Relaxed structures: MoAl5

In MoAl5, one Mo atom in 8 was replaced by Mg, Cu or Pt. All runs used one cell of 48 atoms, in which the atoms and the lattice relaxed.

MoAl5 (R-3c), relaxed in r2SCAN+D3(BJ)-ATM+SOC:
{"group": "R-3c", "cell": {"a": 4.883, "c": 26.121}, "sites": [["Al", "12c", 0, 0, 0.1689], ["Al", "18e", 0, 0.3434, 0.75], ["Mo", "6b", 0, 0, 0]]}

Mg substituting for Mo in MoAl5 (R-3c), 1 in 8, relaxed in r2SCAN:
{"group": "R-3", "cell": {"a": 9.831, "c": 26.413}, "sites": [["Al", "6c", 0, 0, 0.1671], ["Al", "6c", 0, 0, 0.3315], ["Al", "18f", 0.0015, 0.4981, 0.1689], ["Al", "18f", 0.0023, 0.6625, 0.5838], ["Al", "18f", 0.0044, 0.1715, 0.2492], ["Al", "18f", 0.0055, 0.1699, 0.9158], ["Al", "18f", 0.0102, 0.5042, 0.3308], ["Al", "18f", 0.012, 0.8436, 0.4175], ["Mg", "3a", 0, 0, 0], ["Mo", "3b", 0, 0, 0.5], ["Mo", "9d", 0, 0.5, 0.5], ["Mo", "9e", 0, 0.5, 0]]}

Mg substituting for Mo in MoAl5 (R-3c), 1 in 8, relaxed in PBEsol:
{"group": "R-3", "cell": {"a": 9.853, "c": 26.358}, "sites": [["Al", "6c", 0, 0, 0.1687], ["Al", "6c", 0, 0, 0.333], ["Al", "18f", 0.0016, 0.4979, 0.6691], ["Al", "18f", 0.0018, 0.6615, 0.0838], ["Al", "18f", 0.0048, 0.1724, 0.749], ["Al", "18f", 0.006, 0.1704, 0.4158], ["Al", "18f", 0.0109, 0.5046, 0.8307], ["Al", "18f", 0.0136, 0.8449, 0.9176], ["Mg", "3b", 0, 0, 0.5], ["Mo", "3a", 0, 0, 0], ["Mo", "9d", 0, 0.5, 0.5], ["Mo", "9e", 0, 0.5, 0]]}

Mg substituting for Mo in MoAl5 (R-3c), 1 in 8, relaxed in r2SCAN+D3(BJ)-ATM+SOC:
{"group": "R-3", "cell": {"a": 9.788, "c": 26.333}, "sites": [["Al", "6c", 0, 0, 0.1684], ["Al", "6c", 0, 0, 0.3329], ["Al", "18f", 0.0014, 0.4981, 0.6688], ["Al", "18f", 0.0023, 0.6629, 0.0838], ["Al", "18f", 0.0042, 0.1712, 0.7492], ["Al", "18f", 0.0053, 0.1695, 0.4158], ["Al", "18f", 0.0098, 0.5039, 0.8309], ["Al", "18f", 0.0114, 0.8431, 0.9175], ["Mg", "3b", 0, 0, 0.5], ["Mo", "3a", 0, 0, 0], ["Mo", "9d", 0, 0.5, 0.5], ["Mo", "9e", 0, 0.5, 0]]}

Mg substituting for Mo in MoAl5 (R-3c), 1 in 8, relaxed in HSE06:
{"group": "R-3", "cell": {"a": 9.878, "c": 26.286}, "sites": [["Al", "6c", 0, 0, 0.1669], ["Al", "6c", 0, 0, 0.3308], ["Al", "18f", 0.0016, 0.4973, 0.1695], ["Al", "18f", 0.002, 0.6606, 0.584], ["Al", "18f", 0.0053, 0.1731, 0.2489], ["Al", "18f", 0.0069, 0.1708, 0.916], ["Al", "18f", 0.0117, 0.5047, 0.3302], ["Al", "18f", 0.016, 0.8467, 0.4177], ["Mg", "3a", 0, 0, 0], ["Mo", "3b", 0, 0, 0.5], ["Mo", "9d", 0, 0.5, 0.5], ["Mo", "9e", 0, 0.5, 0]]}

Cu substituting for Mo in MoAl5 (R-3c), 1 in 8, relaxed in r2SCAN:
{"group": "R-3", "cell": {"a": 9.777, "c": 26.368}, "sites": [["Al", "6c", 0, 0, 0.1684], ["Al", "6c", 0, 0, 0.3335], ["Al", "18f", 0.0001, 0.3377, 0.0837], ["Al", "18f", 0.0004, 0.5027, 0.6688], ["Al", "18f", 0.0024, 0.8315, 0.7493], ["Al", "18f", 0.0058, 0.5034, 0.8312], ["Al", "18f", 0.0062, 0.8401, 0.4172], ["Al", "18f", 0.01, 0.1685, 0.9173], ["Cu", "3b", 0, 0, 0.5], ["Mo", "3a", 0, 0, 0], ["Mo", "9d", 0, 0.5, 0.5], ["Mo", "9e", 0, 0.5, 0]]}

Cu substituting for Mo in MoAl5 (R-3c), 1 in 8, relaxed in PBEsol:
{"group": "R-3", "cell": {"a": 9.8, "c": 26.303}, "sites": [["Al", "6c", 0, 0, 0.1664], ["Al", "6c", 0, 0, 0.3313], ["Al", "18f", 0.0003, 0.3386, 0.4163], ["Al", "18f", 0.0004, 0.4971, 0.1691], ["Al", "18f", 0.0028, 0.1719, 0.2492], ["Al", "18f", 0.0066, 0.5028, 0.331], ["Al", "18f", 0.0069, 0.1664, 0.9174], ["Al", "18f", 0.0119, 0.8431, 0.4173], ["Cu", "3a", 0, 0, 0], ["Mo", "3b", 0, 0, 0.5], ["Mo", "9d", 0, 0.5, 0.5], ["Mo", "9e", 0, 0.5, 0]]}

Cu substituting for Mo in MoAl5 (R-3c), 1 in 8, relaxed in r2SCAN+D3(BJ)-ATM+SOC:
{"group": "R-3", "cell": {"a": 9.733, "c": 26.294}, "sites": [["Al", "6c", 0, 0, 0.1683], ["Al", "6c", 0, 0, 0.3335], ["Al", "18f", 0.0002, 0.6627, 0.0836], ["Al", "18f", 0.0003, 0.4978, 0.6687], ["Al", "18f", 0.0023, 0.1706, 0.7494], ["Al", "18f", 0.0053, 0.5021, 0.8313], ["Al", "18f", 0.0059, 0.1659, 0.4172], ["Al", "18f", 0.0094, 0.841, 0.9172], ["Cu", "3b", 0, 0, 0.5], ["Mo", "3a", 0, 0, 0], ["Mo", "9d", 0, 0.5, 0.5], ["Mo", "9e", 0, 0.5, 0]]}

Cu substituting for Mo in MoAl5 (R-3c), 1 in 8, relaxed in HSE06:
{"group": "R-3", "cell": {"a": 9.828, "c": 26.247}, "sites": [["Al", "6c", 0, 0, 0.1691], ["Al", "6c", 0, 0, 0.3336], ["Al", "18f", 0.0001, 0.3399, 0.0839], ["Al", "18f", 0.0005, 0.504, 0.6694], ["Al", "18f", 0.0036, 0.8308, 0.749], ["Al", "18f", 0.0076, 0.8406, 0.4174], ["Al", "18f", 0.0084, 0.5048, 0.8306], ["Al", "18f", 0.0147, 0.1694, 0.9174], ["Cu", "3b", 0, 0, 0.5], ["Mo", "3a", 0, 0, 0], ["Mo", "9d", 0, 0.5, 0.5], ["Mo", "9e", 0, 0.5, 0]]}

Pt substituting for Mo in MoAl5 (R-3c), 1 in 8, relaxed in r2SCAN:
{"group": "R-3", "cell": {"a": 9.773, "c": 26.376}, "sites": [["Al", "6c", 0, 0, 0.1685], ["Al", "6c", 0, 0, 0.3337], ["Al", "18f", 0.0005, 0.4988, 0.6684], ["Al", "18f", 0.0013, 0.1709, 0.7494], ["Al", "18f", 0.0021, 0.3306, 0.2499], ["Al", "18f", 0.0051, 0.1659, 0.4166], ["Al", "18f", 0.0059, 0.5028, 0.8313], ["Al", "18f", 0.0079, 0.8398, 0.917], ["Mo", "3a", 0, 0, 0], ["Mo", "9d", 0, 0.5, 0.5], ["Mo", "9e", 0, 0.5, 0], ["Pt", "3b", 0, 0, 0.5]]}

Pt substituting for Mo in MoAl5 (R-3c), 1 in 8, relaxed in PBEsol:
{"group": "R-3", "cell": {"a": 9.793, "c": 26.316}, "sites": [["Al", "6c", 0, 0, 0.1664], ["Al", "6c", 0, 0, 0.3314], ["Al", "18f", 0.0005, 0.4985, 0.1686], ["Al", "18f", 0.0015, 0.1718, 0.2494], ["Al", "18f", 0.0027, 0.3303, 0.7498], ["Al", "18f", 0.0058, 0.1662, 0.9167], ["Al", "18f", 0.0064, 0.5031, 0.3312], ["Al", "18f", 0.0095, 0.8412, 0.4171], ["Mo", "3b", 0, 0, 0.5], ["Mo", "9d", 0, 0.5, 0.5], ["Mo", "9e", 0, 0.5, 0], ["Pt", "3a", 0, 0, 0]]}

Pt substituting for Mo in MoAl5 (R-3c), 1 in 8, relaxed in r2SCAN+D3(BJ)-ATM+SOC:
{"group": "R-3", "cell": {"a": 9.73, "c": 26.297}, "sites": [["Al", "6c", 0, 0, 0.1684], ["Al", "6c", 0, 0, 0.3337], ["Al", "18f", 0.0004, 0.4989, 0.6683], ["Al", "18f", 0.0012, 0.1706, 0.7494], ["Al", "18f", 0.0019, 0.3307, 0.2499], ["Al", "18f", 0.0048, 0.1658, 0.4166], ["Al", "18f", 0.0055, 0.5026, 0.8314], ["Al", "18f", 0.0073, 0.8393, 0.917], ["Mo", "3a", 0, 0, 0], ["Mo", "9d", 0, 0.5, 0.5], ["Mo", "9e", 0, 0.5, 0], ["Pt", "3b", 0, 0, 0.5]]}

Pt substituting for Mo in MoAl5 (R-3c), 1 in 8, relaxed in HSE06:
{"group": "R-3", "cell": {"a": 9.809, "c": 26.272}, "sites": [["Al", "6c", 0, 0, 0.169], ["Al", "6c", 0, 0, 0.3337], ["Al", "18f", 0.0005, 0.5023, 0.6689], ["Al", "18f", 0.0018, 0.8292, 0.7493], ["Al", "18f", 0.0031, 0.663, 0.9163], ["Al", "18f", 0.0065, 0.8403, 0.4167], ["Al", "18f", 0.0072, 0.5038, 0.8309], ["Al", "18f", 0.0112, 0.1687, 0.917], ["Mo", "3a", 0, 0, 0], ["Mo", "9d", 0, 0.5, 0.5], ["Mo", "9e", 0, 0.5, 0], ["Pt", "3b", 0, 0, 0.5]]}
